Relaxed structures: In4NPAs2

The P and As atoms of In4NPAs2 were arranged in different patterns on the sites that they share. All patterns used one cell of 16 atoms with 6 of these sites, and the atoms and the lattice relaxed.

In4NPAs2 (Cm), Cm order with 46% unlike pairs, relaxed in r2SCAN (our DFT code):
{"group": "Cm", "cell": {"a": 13.593, "b": 4.082, "c": 7.076, "beta": 100.5}, "sites": [["As", "2a", 0.245, 0, 0.7324], ["As", "2a", 0.2519, 0.5, 0.2644], ["In", "2a", 0.0491, 0, 0.6516], ["In", "2a", 0.0537, 0.5, 0.2185], ["In", "2a", 0.3088, 0.5, 0.9394], ["In", "2a", 0.3398, 0, 0.4446], ["N", "2a", 0.0026, 0.5, 0.4999], ["P", "2a", 0.4991, 0.5, 0.9992]]}

In4NPAs2 (started in Cm), Cm order with 46% unlike pairs, relaxed in PBE (our DFT code) (doubtful: it relaxed to a cell whose proportions differ from the given one's by over 8%):
16
Lattice="6.8786 2.0618 -0.0193 -0.0006 8.2491 0 -1.2708 4.1247 7.0411" pbc="T T T"
In 0.453 2.062 1.531
In 0.452 6.187 1.531
As 3.121 6.186 1.853
As 3.121 10.31 1.853
In 4.115 4.124 3.115
In 4.115 8.248 3.115
N -0.602 6.187 3.516
N -0.603 10.312 3.516
In -0.153 4.125 4.587
In -0.153 8.25 4.587
As 2.444 4.125 5.15
As 2.444 8.249 5.15
In 3.063 6.187 6.609
In 3.063 10.312 6.609
P 5.597 6.186 7.018
P 5.596 10.311 7.018

In4NPAs2 (started in Cm), Cm order with 46% unlike pairs, relaxed in AM05 (SIESTA):
16
Lattice="6.834 2.0515 -0.019 -0.0003 8.2069 0.0007 -1.2623 4.1041 6.993" pbc="T T T"
In 0.453 2.052 1.518
In 0.453 6.156 1.518
As 3.1 6.155 1.839
As 3.1 10.259 1.839
In 4.083 4.103 3.092
In 4.083 8.207 3.092
N -0.596 6.156 3.498
N -0.596 10.259 3.498
In -0.155 4.104 4.56
In -0.155 8.208 4.56
As 2.427 4.103 5.115
As 2.426 8.206 5.116
In 3.047 6.155 6.56
In 3.047 10.258 6.56
P 5.564 6.156 6.971
P 5.564 10.259 6.971

In4NPAs2 (P1), P1 order with 58% unlike pairs, relaxed in r2SCAN (our DFT code):
16
Lattice="6.7811 2.0421 -0.0317 0.0008 8.1655 -0.0001 -1.2649 4.0836 6.966" pbc="T T T"
In 0.472 2.013 1.542
In 0.442 6.155 1.546
As 3.081 6.128 1.84
As 3.103 10.204 1.816
In 4.057 4.075 3.08
In 4.029 8.175 3.115
N -0.602 6.135 3.499
N -0.58 10.197 3.491
In -0.153 4.089 4.534
In -0.094 8.16 4.513
As 2.397 4.09 5.086
P 2.402 8.158 5.076
In 2.99 6.166 6.493
In 2.915 10.165 6.49
P 5.5 6.131 6.922
As 5.498 10.205 6.911

In4NPAs2 (P1), P1 order with 58% unlike pairs, relaxed in PBE (our DFT code) (doubtful: it relaxed to a cell whose proportions differ from the given one's by over 8%):
16
Lattice="6.8569 2.0637 -0.0274 0.0007 8.2526 0.0002 -1.2744 4.1274 7.0493" pbc="T T T"
In 0.471 2.032 1.559
In 0.439 6.223 1.564
As 3.133 10.312 1.838
As 3.111 6.193 1.866
In 4.108 4.116 3.116
In 4.077 8.263 3.155
N -0.611 6.202 3.54
N -0.585 10.303 3.53
In -0.148 4.134 4.592
In -0.086 8.247 4.569
P 2.439 8.245 5.141
As 2.435 4.134 5.15
In 3.034 6.235 6.575
In 2.951 10.27 6.573
P 5.565 6.197 7.011
As 5.562 10.315 6.999

In4NPAs2 (P1), P1 order with 58% unlike pairs, relaxed in AM05 (SIESTA):
16
Lattice="6.814 2.0525 -0.0249 0.0006 8.2079 0.0008 -1.2643 4.1056 7.0003" pbc="T T T"
In 0.469 2.022 1.544
In 0.44 6.189 1.548
As 3.11 10.256 1.828
As 3.091 6.161 1.85
In 4.076 4.096 3.096
In 4.049 8.217 3.133
N -0.603 6.168 3.52
N -0.58 10.25 3.512
In -0.086 8.204 4.539
In -0.151 4.111 4.563
As 2.418 4.112 5.118
P 2.425 8.2 5.108
In 3.018 6.2 6.531
In 2.944 10.215 6.526
P 5.535 6.164 6.965
As 5.536 10.259 6.953

In4NPAs2 (P1), Cm order with 54% unlike pairs, relaxed in r2SCAN (our DFT code):
16
Lattice="6.7638 2.0415 -0.0356 0.0004 8.1644 -0.0006 -1.2658 4.0827 6.9759" pbc="T T T"
As 6.759 2.041 -0.035
As 6.759 6.124 -0.035
In 0.536 2.041 1.583
In 0.536 6.123 1.582
P 3.104 6.124 1.845
P 3.104 10.206 1.845
In 4.017 4.083 3.029
In 4.017 8.165 3.028
N -0.609 2.041 3.474
N -0.608 6.123 3.474
In -0.167 4.082 4.5
In -0.167 8.165 4.499
As 2.385 4.082 5.076
As 2.385 8.165 5.076
In 2.902 6.124 6.563
In 2.902 10.206 6.562

In4NPAs2 (P1), Cm order with 54% unlike pairs, relaxed in PBE (our DFT code) (doubtful: it relaxed to a cell whose proportions differ from the given one's by over 8%):
16
Lattice="6.8345 2.0631 -0.0319 0.0004 8.2511 -0.0006 -1.2747 4.126 7.0637" pbc="T T T"
As 6.829 2.063 -0.031
As 6.83 6.189 -0.032
In 0.54 2.063 1.603
In 0.541 6.188 1.603
P 3.134 6.189 1.873
P 3.134 10.314 1.872
In 4.06 4.126 3.063
In 4.061 8.251 3.063
N -0.616 2.063 3.512
N -0.616 6.188 3.512
In -0.162 4.126 4.555
In -0.162 8.251 4.554
As 2.421 4.126 5.145
As 2.421 8.251 5.145
In 2.934 6.189 6.657
In 2.934 10.314 6.656

In4NPAs2 (P1), Cm order with 54% unlike pairs, relaxed in AM05 (SIESTA):
16
Lattice="6.7929 2.0508 -0.0303 0.0001 8.2025 0 -1.2659 4.1023 7.0154" pbc="T T T"
As 6.79 2.051 -0.029
As 6.79 6.152 -0.029
In 0.538 2.051 1.589
In 0.538 6.152 1.589
P 3.112 6.152 1.857
P 3.112 10.253 1.857
In 4.032 4.102 3.042
In 4.032 8.203 3.042
N -0.61 2.051 3.496
N -0.61 6.152 3.496
In -0.162 4.102 4.53
In -0.162 8.203 4.53
As 2.406 4.101 5.109
As 2.406 8.203 5.109
In 2.922 6.152 6.608
In 2.923 10.253 6.608

In4NPAs2 (P1), P1 order with 50% unlike pairs, relaxed in r2SCAN (our DFT code):
16
Lattice="6.7782 2.0413 -0.032 -0.0007 8.1674 -0.0008 -1.2653 4.0842 6.9694" pbc="T T T"
P 6.77 2.049 -0.027
In 0.459 6.157 1.545
In 0.53 2.012 1.555
As 3.083 6.128 1.841
P 3.109 10.205 1.83
In 4.039 4.047 3.047
In 4.031 8.203 3.056
N -0.612 6.138 3.482
N -0.594 10.197 3.472
In -0.176 4.088 4.531
In -0.148 8.165 4.504
As 2.39 4.102 5.078
As 2.398 8.147 5.082
In 2.924 10.208 6.511
In 2.982 6.125 6.574
As 5.505 10.202 6.93

In4NPAs2 (P1), P1 order with 50% unlike pairs, relaxed in PBE (our DFT code) (doubtful: it relaxed to a cell whose proportions differ from the given one's by over 8%):
16
Lattice="6.8525 2.0623 -0.0275 -0.0016 8.2547 -0.0005 -1.2748 4.1283 7.0538" pbc="T T T"
P 6.844 2.07 -0.021
In 0.534 2.031 1.571
In 0.456 6.225 1.562
As 3.111 6.194 1.871
P 3.139 10.312 1.854
In 4.088 4.085 3.08
In 4.078 8.294 3.093
N -0.621 6.207 3.52
N -0.601 10.303 3.509
In -0.173 4.133 4.589
In -0.144 8.252 4.557
As 2.427 4.147 5.144
As 2.433 8.234 5.149
In 2.958 10.318 6.6
In 3.024 6.191 6.664
As 5.568 10.311 7.019

In4NPAs2 (P1), P1 order with 50% unlike pairs, relaxed in AM05 (SIESTA):
16
Lattice="6.8112 2.0512 -0.026 -0.0014 8.2095 0 -1.2657 4.106 7.003" pbc="T T T"
P 6.804 2.059 -0.019
In 0.457 6.191 1.548
In 0.531 2.02 1.556
P 3.118 10.256 1.84
As 3.091 6.16 1.856
In 4.058 4.064 3.059
In 4.051 8.248 3.07
N -0.613 6.171 3.501
N -0.596 10.249 3.491
In -0.146 8.208 4.528
In -0.175 4.108 4.561
As 2.411 4.124 5.108
As 2.418 8.191 5.112
In 3.009 6.158 6.611
In 2.951 10.262 6.551
As 5.541 10.255 6.971
